Computed properties of AgCd2GaS4 (Pm)

AgCd2GaS4 was modelled from AgCd2GaSe4 (Pm) by replacing Se by S.

We optimised the atoms and lattice with plane-wave r2SCAN in VASP, keeping the symmetry. We then ran the hybrid HSE06 (VASP) on the result. For comparison we relaxed it with PBEsol (GPAW) and the machine-learned potential PET-MAD-S 1.6.

Computing times, on virtual CPUs of a shared Intel Xeon server
Method | k-points | One run
r2SCAN (VASP) | 4×6×3 | not given
r2SCAN (GPAW) | 4×6×3 | 4.7 min on 8 CPUs
PBEsol (GPAW) | 4×6×3 | 89 s on 2 CPUs
MS-PBEl (VASP) | 4×6×3 | not given
HSE06 (VASP) | 3×4×2 | not given
PET-MAD-S 1.6 | n/a | under 1 s on 1 CPU
One run is the wall time to compute the 8-atom cell from scratch, at fixed geometry with those k-points, plus any analysis of its bands, orbitals and charges, which differs between methods. Semilocal runs correct the energies, forces and stresses of HSE06 (VASP) for a coarse k-mesh, and a single run's time leaves them out.

The formation energy's elemental references include the S8 molecule. The HSE06 k-mesh is coarse, which can put its gap about 0.1 eV off.

The crystal is monoclinic (Pm). Its primitive cell in fractional coordinates:
a, b, c = 6.689, 3.981, 7.141 Å; α, β, γ = 90°, 90.67°, 90°
Ga 0.5099 0 0.6681
S 0.8467 0 0.6735
S 0.3832 0 0.9612
S 0.8944 0.5 0.169
S 0.3884 0.5 0.5098
Ag 0.0111 0 0.9944
Cd 0.9878 0.5 0.4997
Cd 0.5289 0.5 0.1457

Cd has 4 S at 2.44 to 2.78 Å; Ga has 4 S at 2.25 to 2.42 Å; Ag has 4 S at 2.48 to 2.53 Å.

Band gap (eV): r2SCAN gives 0.00, HSE06 gives 0.44, PBEsol gives 0.00
Formation energy (eV/atom): r2SCAN gives −0.628, PBEsol gives −0.503, PET-MAD-S 1.6 gives −0.657
Volume per atom (Å³): r2SCAN gives 23.77, PBEsol gives 23.19, PET-MAD-S 1.6 gives 23.76
Harmonic-mean electron mass (m_e): HSE06 gives 0.166
Harmonic-mean hole mass (m_e): HSE06 gives 0.47
Highest TO phonon at Γ (cm⁻¹): PBEsol gives 361, PET-MAD-S 1.6 gives 346

It has no band gap in r2SCAN.

A sample of this composition has been made, with a cell that fits Pmn21 (quoted by Bozhko et al., 2013).

At 0 K, PBEsol finds a vibration that is very soft or unstable.